Crystal record: CsAg5Bi2 (P3m1)

This crystal was built from CsNa5Bi2 (P3m1) by replacing Na by Ag.

r2SCAN: meta-GGA DFT (our DFT code), gave the structure
PBEsol: plane-wave DFT (our DFT code), relaxed for itself
PET-MAD-S 1.6: machine-learned potential, relaxed for itself
HSE03: hybrid DFT (our DFT code), relaxed for itself

Computing times, on virtual CPUs of a shared AMD EPYC server
Method | k-points | One run
r2SCAN (our DFT code) | 8×8×4 | 90 s on 1 CPU
PBEsol (our DFT code) | 8×8×4 | 64 s on 1 CPU
r2SCAN+SOC (our DFT code) | 8×8×4 | 4.5 min on 6 CPUs
TASK (VASP) | 8×8×4 | not given
HSE06 (VASP) | 5×5×2 | not given
HSE03 (our DFT code) | 8×8×4 | 58 s on 12 CPUs
PET-MAD-S 1.6 | n/a | under 1 s on 1 CPU
One run is the wall time to compute the 8-atom cell from scratch, at fixed geometry with those k-points, plus any analysis of its bands, orbitals and charges, which differs between methods.

An atom moved by 0.8 Å as the cell relaxed, so its bonds may not be those that it was built with. A machine-learned potential finds that this structure, once disturbed, distorts and gains at least 39 meV per atom. HSE03 tends to make a metal's bands too wide and its moments too large, so a GGA is often nearer to measurement. HSE03 is the screened hybrid HSE with about the range that was first printed for it, which is shorter than HSE06's. The density of states is a broadened average over interpolated bands, and can be 20% or more from the value at the Fermi level itself.

The crystal is trigonal (P3m1). Its primitive cell in fractional coordinates:
a, b, c = 4.821, 4.821, 11.409 Å; α, β, γ = 90°, 90°, 120°
Ag 0 0 0.3826
Ag 0.3333 0.6667 0.4647
Ag 0.3333 0.6667 0.7074
Ag 0.6667 0.3333 0.2898
Ag 0.6667 0.3333 0.5423
Cs 0 0 0.9919
Bi 0 0 0.6534
Bi 0.3333 0.6667 0.2206

Formation energy (eV/atom): r2SCAN gives 0.013, PBEsol gives 0.030, PET-MAD-S 1.6 gives 0.024
Volume per atom (Å³): r2SCAN gives 28.70, PBEsol gives 27.40, PET-MAD-S 1.6 gives 28.74, HSE03 gives 29.27
Density of states at E_F (states/eV per atom): r2SCAN gives 0.33, PBEsol gives 0.37, HSE03 gives 0.26
Highest phonon at Γ (cm⁻¹): r2SCAN gives 154, PET-MAD-S 1.6 gives 149

It has no band gap in r2SCAN. It has none in HSE03 either.

At 0 K, r2SCAN finds a vibration that is very soft or unstable, though PBEsol finds no imaginary vibration at the zone centre.